Relaxed structures: MgZnO2

In MgZnO2, every Mg atom was replaced by Ca, Cu, Cd or Sn. Each began in the structure of MgZnO2, and the atoms and the lattice relaxed within its symmetry.

SnZnO2 (P3m1), unstable to distortion according to a learned potential, relaxed in PBEsol (VASP):
{"group": "P3m1", "cell": {"a": 3.301, "c": 6.393}, "sites": [["O", "1b", "1/3", "2/3", 0.9415], ["O", "1c", "2/3", "1/3", 0.3275], ["Sn", "1b", "1/3", "2/3", 0.5049], ["Zn", "1c", "2/3", "1/3", 0.9981]]}
